Relaxed structures: KZnF3

In KZnF3, every K atom was replaced by Li, Na or Rb. Each began in the structure of KZnF3, and the atoms and the lattice relaxed within its symmetry.

LiZnF3 (Pm-3m), unstable to distortion according to a learned potential, relaxed in PBEsol (Quantum ESPRESSO):
{"group": "Pm-3m", "cell": {"a": 3.967}, "sites": [["F", "3c", 0, 0.5, 0.5], ["Li", "1a", 0, 0, 0], ["Zn", "1b", 0.5, 0.5, 0.5]]}

LiZnF3 (Pm-3m), unstable to distortion according to a learned potential, relaxed in PBE (ABINIT):
{"group": "Pm-3m", "cell": {"a": 4.021}, "sites": [["F", "3c", 0, 0.5, 0.5], ["Li", "1a", 0, 0, 0], ["Zn", "1b", 0.5, 0.5, 0.5]]}

LiZnF3 (Pm-3m), unstable to distortion according to a learned potential, relaxed in r2SCAN (VASP):
{"group": "Pm-3m", "cell": {"a": 3.97}, "sites": [["F", "3c", 0, 0.5, 0.5], ["Li", "1a", 0, 0, 0], ["Zn", "1b", 0.5, 0.5, 0.5]]}

NaZnF3 (Pm-3m), unstable to distortion according to a learned potential, relaxed in PBE (ABINIT):
{"group": "Pm-3m", "cell": {"a": 4.048}, "sites": [["F", "3c", 0, 0.5, 0.5], ["Na", "1a", 0, 0, 0], ["Zn", "1b", 0.5, 0.5, 0.5]]}

NaZnF3 (Pm-3m), unstable to distortion according to a learned potential, relaxed in r2SCAN (VASP):
{"group": "Pm-3m", "cell": {"a": 3.985}, "sites": [["F", "3c", 0, 0.5, 0.5], ["Na", "1a", 0, 0, 0], ["Zn", "1b", 0.5, 0.5, 0.5]]}

RbZnF3 (Pm-3m), relaxed in PBEsol (Quantum ESPRESSO):
{"group": "Pm-3m", "cell": {"a": 4.105}, "sites": [["F", "3c", 0, 0.5, 0.5], ["Rb", "1a", 0, 0, 0], ["Zn", "1b", 0.5, 0.5, 0.5]]}

RbZnF3 (Pm-3m), held on the lattice of KZnF3, relaxed in PBEsol (Quantum ESPRESSO):
{"group": "Pm-3m", "cell": {"a": 4.047}, "sites": [["F", "3c", 0, 0.5, 0.5], ["Rb", "1a", 0, 0, 0], ["Zn", "1b", 0.5, 0.5, 0.5]]}

RbZnF3 (Pm-3m), held on the lattice of KZnF3, relaxed in PBE (ABINIT):
{"group": "Pm-3m", "cell": {"a": 4.123}, "sites": [["F", "3c", 0, 0.5, 0.5], ["Rb", "1a", 0, 0, 0], ["Zn", "1b", 0.5, 0.5, 0.5]]}

RbZnF3 (Pm-3m), held on the lattice of KZnF3, relaxed in r2SCAN (VASP):
{"group": "Pm-3m", "cell": {"a": 4.05}, "sites": [["F", "3c", 0, 0.5, 0.5], ["Rb", "1a", 0, 0, 0], ["Zn", "1b", 0.5, 0.5, 0.5]]}
